Relaxed structures: Nb2O5

In Nb2O5, one O atom in 20 (next to 3 Nb) was replaced by H or Ge. All runs used one cell of 28 atoms, in which the atoms and the lattice relaxed.

H substituting for O (next to 3 Nb) in Nb2O5 (C2/c), 1 in 20, spin-polarized, relaxed in PBEsol:
28
Lattice="-6.4613 2.4375 -0.0921 1.3878 4.8784 -5.3422 1.3881 -4.8707 -5.3352" pbc="T T T"
O 2.419 -0.491 -9.308
Nb -2.311 1.152 -9.254
O -0.412 0.354 -8.743
O -2.973 -0.297 -8.215
O 0.579 2.7 -7.981
O -1.916 2.108 -7.402
Nb -0.061 1.204 -6.776
O 1.733 0.567 -6.665
Nb -2.922 3.64 -6.683
Nb -2.923 -1.294 -6.649
O -1.098 -0.327 -6.07
O -1.094 4.53 -6.083
O -3.577 0.183 -5.466
O -3.57 5.176 -5.521
O -0.143 -2.666 -5.256
O -0.083 2.214 -5.273
H -2.621 -2.091 -4.709
O -2.593 2.783 -4.706
Nb -0.64 -1.138 -4.125
O -5.362 1.961 -4.102
Nb -0.759 3.729 -4.102
Nb -3.554 1.258 -3.992
O -1.775 0.332 -3.408
O -4.308 -0.235 -2.845
O -0.784 2.685 -2.601
O -3.296 2.084 -1.993
Nb -1.438 1.16 -1.445
O -6.115 2.954 -1.396

H substituting for O (next to 3 Nb) in Nb2O5 (C2/c), 1 in 20, spin-polarized, relaxed in r2SCAN:
28
Lattice="-6.4661 2.4479 -0.0757 1.404 4.9025 -5.3691 1.4058 -4.8838 -5.3516" pbc="T T T"
O 2.431 -0.474 -9.34
Nb -2.334 1.092 -9.257
O -0.377 0.372 -8.767
O -2.942 -0.319 -8.233
O 0.608 2.746 -8.005
O -1.903 2.135 -7.432
Nb -0.035 1.231 -6.78
O -4.71 3.036 -6.773
Nb -2.895 3.69 -6.735
Nb -2.869 -1.353 -6.617
O -1.053 -0.295 -6.088
O -1.072 4.555 -6.103
O -3.58 0.213 -5.507
O -3.563 5.208 -5.55
O -0.123 -2.663 -5.259
O -0.056 2.228 -5.275
H -2.619 -2.094 -4.712
O -2.585 2.793 -4.725
Nb -0.626 -1.136 -4.123
O -5.353 1.977 -4.091
Nb -0.758 3.751 -4.09
Nb -3.538 1.264 -4.042
O -1.767 0.348 -3.411
O -4.311 -0.245 -2.88
O -0.775 2.715 -2.594
O -3.3 2.08 -2.016
Nb -1.412 1.165 -1.427
O 0.332 0.513 -1.319

Ge substituting for O (next to 3 Nb) in Nb2O5 (C2/c), 1 in 20, relaxed in HSE06:
28
Lattice="-6.356 2.3801 -0.1435 1.4944 5.2156 -5.5687 1.254 -4.9375 -5.3804" pbc="T T T"
O 2.291 -0.441 -9.524
Nb -2.419 0.935 -9.5
O -0.479 0.505 -8.984
O 0.605 2.975 -8.308
O -3.075 -0.209 -8.216
O -1.88 2.24 -7.441
O -4.555 3.272 -7.147
Nb -0.075 1.406 -6.974
Nb -2.788 3.862 -6.96
Nb -2.663 -1.239 -6.661
O -0.921 4.822 -6.374
O -0.887 -0.177 -6.298
O -3.479 5.325 -5.861
O -3.41 0.42 -5.589
O -0.017 2.377 -5.469
O -0.28 -2.651 -5.414
O -2.547 3.032 -4.95
Ge -3.277 -1.826 -4.347
Nb -0.562 -1.266 -4.206
Nb -3.37 1.486 -4.16
O -5.18 1.96 -4.191
Nb -0.718 3.866 -4.233
O -1.656 0.443 -3.464
O -4.057 -0.634 -3.158
O -0.819 2.86 -2.793
O -3.266 2.078 -2.123
Nb -1.38 1.064 -1.567
O 0.355 0.729 -1.385

Ge substituting for O (next to 3 Nb) in Nb2O5 (C2/c), 1 in 20, relaxed in PBEsol:
28
Lattice="-6.3758 2.3829 -0.1169 1.4955 5.1539 -5.5032 1.2789 -4.947 -5.3742" pbc="T T T"
O 2.327 -0.451 -9.448
Nb -2.393 0.93 -9.425
O -0.459 0.464 -8.935
O -3.075 -0.269 -8.19
O 0.62 2.897 -8.209
O -1.884 2.173 -7.425
O -4.572 3.189 -7.05
Nb -0.066 1.36 -6.933
Nb -2.806 3.804 -6.845
Nb -2.685 -1.291 -6.641
O -0.914 -0.253 -6.253
O -0.926 4.748 -6.287
O -3.502 5.299 -5.802
O -3.429 0.359 -5.557
O -0.254 -2.69 -5.378
O -0.014 2.337 -5.41
O -2.537 2.988 -4.902
Ge -3.245 -1.773 -4.274
Nb -0.549 -1.262 -4.196
Nb -0.706 3.841 -4.2
Nb -3.39 1.44 -4.108
O -5.201 1.97 -4.147
O -1.648 0.411 -3.459
O -4.07 -0.579 -3.123
O -0.81 2.809 -2.738
O -3.256 2.038 -2.087
Nb -1.369 1.065 -1.551
O -5.982 3.084 -1.464

Ge substituting for O (next to 3 Nb) in Nb2O5 (C2/c), 1 in 20, relaxed in r2SCAN:
28
Lattice="-6.3804 2.3822 -0.1235 1.5044 5.1866 -5.5456 1.2742 -4.9464 -5.389" pbc="T T T"
O 2.327 -0.435 -9.511
Nb -2.395 0.932 -9.508
O -0.462 0.489 -8.974
O -3.092 -0.242 -8.249
O 0.659 2.936 -8.217
O -1.869 2.203 -7.428
O -4.566 3.193 -7.093
Nb -0.058 1.374 -6.942
Nb -2.801 3.828 -6.929
Nb -2.685 -1.256 -6.686
O -0.909 -0.23 -6.286
O -0.917 4.78 -6.341
O -3.496 5.331 -5.875
O -3.437 0.417 -5.61
O -0.257 -2.688 -5.377
O -0.002 2.335 -5.414
O -2.547 3.028 -4.926
Ge -3.25 -1.801 -4.334
Nb -0.551 -1.282 -4.173
Nb -3.39 1.469 -4.152
O -5.205 1.979 -4.167
Nb -0.704 3.858 -4.208
O -1.656 0.436 -3.465
O -4.075 -0.618 -3.166
O -0.81 2.853 -2.742
O -3.271 2.065 -2.103
Nb -1.38 1.063 -1.551
O -6.007 3.081 -1.508
